TiWRh3Al3 (P4mm)

TiWRh3Al3 was built from TiWPt3Al3 (P4mm; itself made from TiMoAl6 by substitution) by replacing Pt by Rh.

r2SCAN: meta-GGA DFT (our DFT code), gave the structure
PBEsol: plane-wave DFT (our DFT code), relaxed for itself

Computing times, on virtual CPUs of a shared AMD EPYC server
Method | k-points | One run
r2SCAN (our DFT code) | 10×10×5 | 86 s on 1 CPU
PBEsol (our DFT code) | 10×10×5 | 60 s on 1 CPU
rSCAN (VASP) | 10×10×5 | not given
SCAN+rVV10 (VASP) | 10×10×5 | not given
HSE06 (our DFT code) | 8×8×4 | 79 s on 4 CPUs
HSE12s (our DFT code) | 8×8×4 | 76 s on 4 CPUs
PBEsol+DMFT (w2dynamics) | 10×10×6 | not given
One run is the wall time to compute the 8-atom cell from scratch, at fixed geometry with those k-points, plus any analysis of its bands, orbitals and charges, which differs between methods. DMFT's k-points and times are for primitive cells, which can have fewer atoms, and one run covers its bands and all the iterations of its loop.

The resistivity is only the part that phonons cause in a perfect, ordered crystal, by the Boltzmann equation with harmonic phonons and no thermal expansion. In tests, half of 74 compounds measured 1.1 to 2 times r2SCAN's value, or 1.2 to 2.1 times PBEsol's, in part from their defects. A quarter measured more, carbides often several times as much, and a few about a third less than was computed. Spin-orbit coupling is left out, and can matter with W: in tests with Ta, W, Re, Ir and Pt, leaving it out put the resistivity 4 to 36% low. With a mean free path under about 3 nm a real metal's resistivity begins to saturate. That is left out, and may be why PBEsol puts titanium's and vanadium's about 25% high. Vanadium's is 60% high in r2SCAN, which makes its coupling too strong. The mean over directions is the inverse of the mean conductivity, and is near a polycrystal's value.

The crystal is tetragonal (P4mm). Its primitive cell in extended XYZ format, in Å:
8
Lattice="3.9549 0 0 0 3.9549 0 0 0 7.4606" pbc="T T T"
Al 1.977 1.977 0.163
Al 1.977 0 5.547
Al 0 1.977 5.547
Ti 1.977 1.977 3.396
W 0 0 7.396
Rh 0 0 4.026
Rh 0 1.977 1.883
Rh 1.977 0 1.883

Formation energy (eV/atom): r2SCAN gives −0.507, PBEsol gives −0.464
Volume per atom (Å³): r2SCAN gives 14.59, PBEsol gives 14.42
Resistivity from phonons at 300 K (mean over directions), in μΩ cm: r2SCAN gives 72.8, PBEsol gives 91.5
Bulk modulus (GPa): PBEsol gives 186

It has no band gap in r2SCAN, and the states at the Fermi level are mainly Rh d and W d. It has none in HSE06 or HSE12s either. Dynamical mean-field theory (PBEsol+DMFT in w2dynamics; U = 4.5 eV and J = 0.67 eV on Rh d; U = 3.7 eV and J = 0.57 eV on Ti d) describes the paramagnet at 600 K. Such results depend on U and J. The paramagnet is a Fermi liquid. It has a mass enhancement of 1.1 and no large unscreened d moment.

At 0 K, r2SCAN finds no imaginary vibration in a supercell of 144 atoms.